Monoclinic In3As2Sb from first principles

This crystal was modelled from Al3As2Sb (Pm; itself made from AlAs by substitution) by replacing Al by In.

How was it computed?
The geometry is from PBE (420 eV cutoff) under symmetry constraints. Values from the machine-learned potential MACE-MPA-0+D3(BJ) and r2SCAN follow a separate relaxation.

Computing times, on virtual CPUs of a shared Intel Xeon (Granite Rapids) server
Method | k-points | One run
PBE | 3×6×2 | 3.7 min on 1 CPU
r2SCAN | 3×6×2 | 1.8 min on 1 CPU
MACE-MPA-0+D3(BJ) | n/a | under 1 s on 1 CPU
One run is the wall time to compute the 12-atom cell from scratch, at fixed geometry with those k-points, plus any analysis of its bands, orbitals and charges, which differs between methods.

What does the calculation predict?
Formation energy (eV/atom): PBE gives −0.184, MACE-MPA-0+D3(BJ) gives −0.120, r2SCAN gives −0.322
Volume per atom (Å³): PBE gives 31.82, MACE-MPA-0+D3(BJ) gives 30.63, r2SCAN gives 30.67
Bulk modulus (GPa): PBE gives 44, MACE-MPA-0+D3(BJ) gives 50
Highest TO phonon at Γ (cm⁻¹): PBE gives 202, MACE-MPA-0+D3(BJ) gives 217

It has no band gap in PBE.

What has been measured?
The measured highest zone-centre phonon is 211 cm⁻¹ (Liu et al., 2017; on samples of about this composition whose sites are disordered), while PBE gives 202 cm⁻¹.

What is known of its stability?
At 0 K, PBE finds no imaginary vibration at the zone centre.

Where are the atoms?
The crystal is monoclinic (Pm). Its primitive cell in POSCAR format:
In3As2Sb
1.0
7.7715 0 -0.0041
0 4.4783 0
-0.0058 0 10.9713
In As Sb
6 4 2
Direct
0.0143 0 0.013
0.4859 0.5 0.9998
0.3212 0 0.672
0.1688 0.5 0.3367
0.8481 0.5 0.662
0.6645 0 0.3171
0.3299 0 0.9175
0.1716 0.5 0.5833
0.0044 0 0.2568
0.4941 0.5 0.2442
0.8346 0.5 0.9208
0.6625 0 0.5767